Relaxed structures: CaInVF6

One point defect at a time was put into CaInVF6: Ca interstitial; Xe interstitial; O interstitial. The perfect cell has 27 atoms. Its lattice was held, and the atoms relaxed.

A neutral Ca interstitial in CaInVF6 (P312), 27-atom cell, spin-polarized, relaxed in PBEsol:
{"group": "R32", "cell": {"a": 9.807, "c": 16.966}, "sites": [["Ca", "3b", 0, 0, 0.5], ["Ca", "9d", 0, 0.3285, 0], ["F", "18f", 0.0697, 0.1813, 0.4008], ["F", "18f", 0.0787, 0.1987, 0.7428], ["F", "18f", 0.0896, 0.1932, 0.0656], ["In", "9e", 0, 0.6328, 0.5], ["V", "3a", 0, 0, 0], ["V", "6c", 0, 0, 0.3212]]}

A neutral Xe interstitial in CaInVF6 (P312), 27-atom cell, spin-polarized, relaxed in PBEsol:
{"group": "R3", "cell": {"a": 9.807, "c": 16.966}, "sites": [["Ca", "9b", 0.0312, 0.3636, 0.668], ["F", "9b", 0.0208, 0.1897, 0.1185], ["F", "9b", 0.061, 0.189, 0.3977], ["F", "9b", 0.0795, 0.8894, 0.6991], ["F", "9b", 0.1671, 0.1505, 0.0013], ["F", "9b", 0.1886, 0.4711, 0.2477], ["F", "9b", 0.1938, 0.1011, 0.2755], ["In", "9b", 0.0405, 0.6994, 0.1691], ["V", "3a", 0, 0, 0.0678], ["V", "3a", 0, 0, 0.3362], ["V", "3a", 0, 0, 0.6398], ["Xe", "3a", 0, 0, 0.848]]}

A neutral O interstitial in CaInVF6 (P312), 27-atom cell, spin-polarized, relaxed in PBEsol:
28
Lattice="-2.8311 -4.9036 5.6552 5.6622 0 5.6552 -2.8311 4.9036 5.6552" pbc="T T T"
F -0.516 -1.781 4.527
F 1.874 0.661 4.487
F -1.359 1.351 4.692
V -0.064 -3.257 5.649
Ca 0.135 0.064 5.776
V -2.826 1.566 5.952
F -1.784 -3.33 6.358
F 3.756 0.201 6.385
F -2.087 3.161 6.56
F 0.469 -1.86 6.897
F 1.444 1.482 6.859
F -1.751 0.458 7.066
In 0.239 3.173 8.509
In -2.601 -1.707 8.64
In 2.893 -1.388 8.608
F -3.563 0.316 10.054
O 1.489 -3.055 10.154
F 1.869 2.705 10.453
F -0.753 -1.597 10.629
F -1.144 1.537 10.686
F 1.928 0.111 10.881
V 0.226 -3.139 11.183
Ca -0.076 0.016 12.132
F -2.353 0.252 12.452
F 0.897 -2.025 12.552
F 1.349 1.636 12.86
F -0.479 -0.36 14.259
Ca -0.044 -0.095 16.398
